Relaxed structures: La2MnCoSi2

A uniaxial stress strained La2MnCoSi2 along [110]. Positive strain is tensile. The atoms and the rest of the lattice relaxed, so that the only stress is the imposed one.

La2MnCoSi2 (P-4m2), +1.2% uniaxial strain along [110], relaxed in PBEsol (Quantum ESPRESSO) (doubtful):
{"group": "C222", "cell": {"a": 5.738, "b": 5.811, "c": 6.983}, "sites": [["Co", "2b", 0, 0.5, 0], ["La", "4k", 0.25, 0.25, 0.6867], ["Mn", "2a", 0, 0, 0], ["Si", "4k", 0.25, 0.25, 0.1603]]}

La2MnCoSi2 (P-4m2), +2.4% uniaxial strain along [110], relaxed in PBEsol (Quantum ESPRESSO) (doubtful):
{"group": "C222", "cell": {"a": 5.734, "b": 5.879, "c": 6.946}, "sites": [["Co", "2b", 0, 0.5, 0], ["La", "4k", 0.25, 0.25, 0.6869], ["Mn", "2a", 0, 0, 0], ["Si", "4k", 0.25, 0.25, 0.1607]]}

La2MnCoSi2 (P-4m2), +3.6% uniaxial strain along [110], relaxed in PBEsol (Quantum ESPRESSO) (doubtful):
{"group": "C222", "cell": {"a": 5.73, "b": 5.948, "c": 6.912}, "sites": [["Co", "2b", 0, 0.5, 0], ["La", "4k", 0.25, 0.25, 0.6871], ["Mn", "2a", 0, 0, 0], ["Si", "4k", 0.25, 0.25, 0.161]]}

La2MnCoSi2 (P-4m2), +3.6% uniaxial strain along [110], other dimensions held, relaxed in PBEsol (Quantum ESPRESSO) (doubtful):
{"group": "C222", "cell": {"a": 5.742, "b": 5.948, "c": 7.025}, "sites": [["Co", "2b", 0, 0.5, 0], ["La", "4k", 0.25, 0.25, 0.6906], ["Mn", "2a", 0, 0, 0], ["Si", "4k", 0.25, 0.25, 0.1585]]}
